Sr2Al3Ge (Pmm2)

The starting structure is a calculated one from the Alexandria database (agm003411725).

Method
We optimised the atoms and lattice with plane-wave r2SCAN in our DFT code, keeping the symmetry. For comparison we relaxed it with the hybrid HSE06 (our DFT code).

Computing times, on virtual CPUs of a shared AMD EPYC server
Method | k-points | One run
r2SCAN (our DFT code) | 8×8×5 | 59 s on 1 CPU
r2SCAN+D3(BJ) (our DFT code) | 8×8×5 | 40 s on 1 CPU
MS-B86bl (VASP) | 8×8×5 | not given
HSE06 (our DFT code) | 7×7×4 | 1.8 min on 2 CPUs
One run is the wall time to compute the 6-atom cell from scratch, at fixed geometry with those k-points, plus any analysis of its bands, orbitals and charges, which differs between methods.

The plasma energy is the unscreened one, from the bands' slopes on the Fermi surface, which was sampled on a fine grid of its own, and not on the k-mesh. It is not the plasmon's energy, which is shifted by transitions between bands. Among metals that have been measured, Drude fits to optical data mostly come within 10% of such values for simple and noble metals. They are up to about 40% lower for transition metals and their compounds, and lower still for strongly correlated ones. The mean over directions is a root mean square. The resistivity is only the part that phonons cause in a perfect, ordered crystal, by the Boltzmann equation with harmonic phonons and no thermal expansion. In tests, half of 74 compounds measured 1.1 to 2 times r2SCAN's value, or 1.2 to 2.1 times PBEsol's, in part from their defects. A quarter measured more, carbides often several times as much, and a few about a third less than was computed. The mean over directions is the inverse of the mean conductivity, and is near a polycrystal's value. HSE06 tends to make a metal's bands too wide and its moments too large, so a GGA is often nearer to measurement.

Structure
The crystal is orthorhombic (Pmm2). Its primitive cell in extended XYZ format, in Å:
6
Lattice="4.4083 0 0 0 4.8182 0 0 0 7.6081" pbc="T T T"
Al 0 2.409 2.507
Al 0 2.409 5.068
Al 2.204 2.409 6.325
Ge 2.204 2.409 1.227
Sr 0 0 0.002
Sr 2.204 0 3.746

Stability
At 0 K, r2SCAN finds no imaginary vibration in a supercell of 108 atoms.

Properties
Method | Formation energy (eV/atom) | Volume per atom (Å³) | Resistivity from phonons at 300 K (mean over directions), in μΩ cm | Drude plasma energy (mean over directions), in eV
r2SCAN | −0.436 | 26.93 | 43.5 | 2.99
HSE06 | −0.396 | 26.90 | n/a | n/a

It has no band gap in r2SCAN. It has none in HSE06 either.